Relaxed structures: Pd2Au3Ag

Films of Pd2Au3Ag with (100) faces were cut to different thicknesses. Each has the bulk's composition, and bare surfaces. Indices refer to the conventional cell of the ordered crystal (C2/m). The in-plane lattice was held at the bulk's, and all atoms relaxed.

Pd2Au3Ag (C2/m), relaxed in PBEsol (VASP):
{"group": "C2/m", "cell": {"a": 4.911, "b": 8.535, "c": 4.867, "beta": 109.34}, "sites": [["Ag", "2d", 0, 0.5, 0.5], ["Au", "2a", 0, 0, 0], ["Au", "4g", 0, 0.3317, 0], ["Pd", "4h", 0, 0.1663, 0.5]]}

The (100) surface of Pd2Au3Ag (C2/m), 4.6 Å film, relaxed in r2SCAN (VASP):
12
Lattice="4.917 0 0 0 8.6368 0 0 0 15.3146" pbc="T T F"
Ag 3.289 0 6.372
Au 0.826 1.482 6.427
Au 0.826 7.155 6.427
Au 0.831 4.318 6.491
Pd 3.287 2.9 6.579
Pd 3.287 5.736 6.579
Pd 4.134 1.418 8.736
Pd 4.134 7.219 8.736
Au 1.673 0 8.823
Au 1.678 2.836 8.887
Ag 4.132 4.318 8.942
Au 1.678 5.801 8.887

The (100) surface of Pd2Au3Ag (C2/m), 4.6 Å film, relaxed in PBEsol (VASP):
12
Lattice="4.8671 0 0 0 8.5349 0 0 0 15.3146" pbc="T T F"
Ag 3.257 0 6.393
Au 0.822 1.459 6.447
Au 0.822 7.075 6.447
Au 0.826 4.267 6.509
Pd 3.259 2.867 6.588
Pd 3.259 5.668 6.588
Pd 4.087 1.4 8.726
Pd 4.087 7.135 8.726
Au 1.652 0 8.806
Au 1.657 2.808 8.867
Ag 4.089 4.267 8.922
Au 1.657 5.727 8.867

The (100) surface of Pd2Au3Ag (C2/m), 6.9 Å film, relaxed in r2SCAN (VASP):
18
Lattice="4.917 0 0 0 8.6368 0 0 0 17.6292" pbc="T T F"
Ag 3.26 0 6.427
Au 0.775 1.469 6.448
Au 0.787 4.318 6.413
Au 0.775 7.168 6.448
Pd 3.239 2.889 6.517
Pd 3.239 5.747 6.517
Au 1.669 0 8.815
Pd 4.128 1.428 8.815
Au 1.669 2.86 8.815
Ag 4.128 4.318 8.815
Au 1.669 5.777 8.815
Pd 4.128 7.209 8.815
Pd 0.1 2.889 11.113
Pd 0.1 5.747 11.113
Ag 0.078 0 11.203
Au 2.564 1.469 11.181
Au 2.551 4.318 11.216
Au 2.564 7.168 11.181

The (100) surface of Pd2Au3Ag (C2/m), 6.9 Å film, relaxed in PBEsol (VASP):
18
Lattice="4.8671 0 0 0 8.5349 0 0 0 17.6292" pbc="T T F"
Au 0.797 4.267 6.445
Ag 3.242 0 6.459
Au 0.786 1.447 6.476
Pd 3.226 2.857 6.542
Pd 3.226 5.678 6.542
Au 0.786 7.088 6.476
Au 1.652 0 8.815
Pd 4.086 1.411 8.815
Au 1.652 2.83 8.815
Ag 4.086 4.267 8.815
Au 1.652 5.705 8.815
Pd 4.086 7.124 8.815
Pd 0.078 2.857 11.087
Pd 0.078 5.678 11.087
Ag 0.063 0 11.17
Au 2.519 1.447 11.153
Au 2.508 4.267 11.184
Au 2.519 7.088 11.153

The (100) surface of Pd2Au3Ag (C2/m), 9.3 Å film, relaxed in r2SCAN (VASP):
24
Lattice="4.917 0 0 0 8.6368 0 0 0 19.9438" pbc="T T F"
Ag 3.269 0 6.405
Au 0.773 1.477 6.432
Au 0.788 4.318 6.419
Au 0.773 7.159 6.432
Pd 3.239 2.893 6.525
Pd 3.239 5.744 6.525
Au 1.66 0 8.763
Pd 4.112 1.435 8.792
Au 1.648 2.867 8.818
Ag 4.12 4.318 8.829
Au 1.648 5.769 8.818
Pd 4.112 7.202 8.792
Ag 0.053 0 11.115
Au 2.525 1.451 11.126
Au 2.525 7.186 11.126
Pd 0.061 2.883 11.152
Au 2.513 4.318 11.181
Pd 0.061 5.754 11.152
Pd 0.934 1.426 13.419
Pd 0.934 7.211 13.419
Au 3.385 0 13.525
Au 3.4 2.841 13.512
Ag 0.905 4.318 13.539
Au 3.4 5.796 13.512

The (100) surface of Pd2Au3Ag (C2/m), 9.3 Å film, relaxed in PBEsol (VASP):
24
Lattice="4.8671 0 0 0 8.5349 0 0 0 19.9438" pbc="T T F"
Ag 3.257 0 6.449
Au 0.793 1.456 6.472
Au 0.806 4.267 6.463
Au 0.793 7.079 6.472
Pd 3.236 2.859 6.563
Pd 3.236 5.676 6.563
Au 1.651 0 8.778
Pd 4.08 1.42 8.805
Au 1.641 2.835 8.827
Ag 4.086 4.267 8.843
Au 1.641 5.7 8.827
Pd 4.08 7.115 8.805
Ag 0.044 0 11.101
Au 2.49 1.432 11.117
Pd 0.051 2.848 11.139
Pd 0.051 5.687 11.139
Au 2.49 7.103 11.117
Au 2.479 4.267 11.166
Pd 0.895 1.408 13.381
Pd 0.895 7.126 13.381
Au 3.325 0 13.48
Au 3.338 2.812 13.472
Ag 0.874 4.267 13.494
Au 3.338 5.723 13.472
